Relaxed structures: Ba3Nb2O8

In Ba3Nb2O8, every Ba atom was replaced by Ca or Pb. Each began in the structure of Ba3Nb2O8, and the atoms and the lattice relaxed within its symmetry.

Ba3Nb2O8 (R-3m), relaxed in vdW-DF2 (VASP):
{"group": "R-3m", "cell": {"a": 6.218, "c": 21.697}, "sites": [["Ba", "3a", 0, 0, 0], ["Ba", "6c", 0, 0, 0.1991], ["Nb", "6c", 0, 0, 0.4055], ["O", "6c", 0, 0, 0.3194], ["O", "18h", 0.0025, 0.5013, 0.2325]]}

Ba3Nb2O8 (R-3m), relaxed in r2SCAN+rVV10 (our DFT code):
{"group": "R-3m", "cell": {"a": 6.01, "c": 21.357}, "sites": [["Ba", "3a", 0, 0, 0], ["Ba", "6c", 0, 0, 0.1995], ["Nb", "6c", 0, 0, 0.4056], ["O", "6c", 0, 0, 0.3195], ["O", "18h", 0.0012, 0.5006, 0.7681]]}

Ca3Nb2O8 (R-3m), unstable to distortion according to a learned potential, relaxed in r2SCAN (our DFT code):
{"group": "R-3m", "cell": {"a": 5.89, "c": 18.718}, "sites": [["Ca", "3a", 0, 0, 0], ["Ca", "6c", 0, 0, 0.186], ["Nb", "6c", 0, 0, 0.4009], ["O", "6c", 0, 0, 0.304], ["O", "18h", 0.0127, 0.5064, 0.765]]}

Ca3Nb2O8 (R-3m), unstable to distortion according to a learned potential, relaxed in vdW-DF2 (VASP):
{"group": "R-3m", "cell": {"a": 6.051, "c": 18.914}, "sites": [["Ca", "3a", 0, 0, 0], ["Ca", "6c", 0, 0, 0.184], ["Nb", "6c", 0, 0, 0.3998], ["O", "6c", 0, 0, 0.3026], ["O", "18h", 0.0106, 0.5053, 0.7639]]}

Ca3Nb2O8 (R-3m), unstable to distortion according to a learned potential, relaxed in r2SCAN+rVV10 (our DFT code):
{"group": "R-3m", "cell": {"a": 5.848, "c": 18.736}, "sites": [["Ca", "3a", 0, 0, 0], ["Ca", "6c", 0, 0, 0.1868], ["Nb", "6c", 0, 0, 0.4011], ["O", "6c", 0, 0, 0.3043], ["O", "18h", 0.0142, 0.5071, 0.7655]]}

Pb3Nb2O8 (R-3m), unstable to distortion according to a learned potential, relaxed in r2SCAN (our DFT code):
{"group": "R-3m", "cell": {"a": 6.027, "c": 20.084}, "sites": [["Nb", "6c", 0, 0, 0.4033], ["O", "6c", 0, 0, 0.3138], ["O", "18h", 0.0059, 0.5029, 0.7664], ["Pb", "3a", 0, 0, 0], ["Pb", "6c", 0, 0, 0.1857]]}

Pb3Nb2O8 (R-3m), unstable to distortion according to a learned potential, relaxed in vdW-DF2 (VASP):
{"group": "R-3m", "cell": {"a": 6.218, "c": 20.425}, "sites": [["Nb", "6c", 0, 0, 0.4026], ["O", "6c", 0, 0, 0.3127], ["O", "18h", 0.0015, 0.5008, 0.7655], ["Pb", "3a", 0, 0, 0], ["Pb", "6c", 0, 0, 0.188]]}

Pb3Nb2O8 (R-3m), unstable to distortion according to a learned potential, relaxed in r2SCAN+rVV10 (our DFT code):
{"group": "R-3m", "cell": {"a": 5.97, "c": 20.098}, "sites": [["Nb", "6c", 0, 0, 0.4035], ["O", "6c", 0, 0, 0.3137], ["O", "18h", 0.0077, 0.5038, 0.7669], ["Pb", "3a", 0, 0, 0], ["Pb", "6c", 0, 0, 0.1876]]}

Pb3Nb2O8 (R-3m), held on the lattice of Ba3Nb2O8, relaxed in PBEsol (our DFT code):
{"group": "R-3m", "cell": {"a": 6.01, "c": 21.172}, "sites": [["Nb", "6c", 0, 0, 0.4032], ["O", "6c", 0, 0, 0.3188], ["O", "18h", 0.0084, 0.5042, 0.7654], ["Pb", "3a", 0, 0, 0], ["Pb", "6c", 0, 0, 0.1757]]}

Pb3Nb2O8 (R-3m), held on the lattice of Ba3Nb2O8, relaxed in r2SCAN (our DFT code):
{"group": "R-3m", "cell": {"a": 6.062, "c": 21.362}, "sites": [["Nb", "6c", 0, 0, 0.4031], ["O", "6c", 0, 0, 0.3198], ["O", "18h", 0.0071, 0.5036, 0.7646], ["Pb", "3a", 0, 0, 0], ["Pb", "6c", 0, 0, 0.1714]]}

Pb3Nb2O8 (R-3m), held on the lattice of Ba3Nb2O8, relaxed in vdW-DF2 (VASP):
{"group": "R-3m", "cell": {"a": 6.218, "c": 21.697}, "sites": [["Nb", "6c", 0, 0, 0.4032], ["O", "6c", 0, 0, 0.3192], ["O", "18h", 0.0038, 0.5019, 0.7652], ["Pb", "3a", 0, 0, 0], ["Pb", "6c", 0, 0, 0.1768]]}

Pb3Nb2O8 (R-3m), held on the lattice of Ba3Nb2O8, relaxed in r2SCAN+rVV10 (our DFT code):
{"group": "R-3m", "cell": {"a": 6.01, "c": 21.357}, "sites": [["Nb", "6c", 0, 0, 0.4035], ["O", "6c", 0, 0, 0.3197], ["O", "18h", 0.0083, 0.5042, 0.7656], ["Pb", "3a", 0, 0, 0], ["Pb", "6c", 0, 0, 0.1745]]}
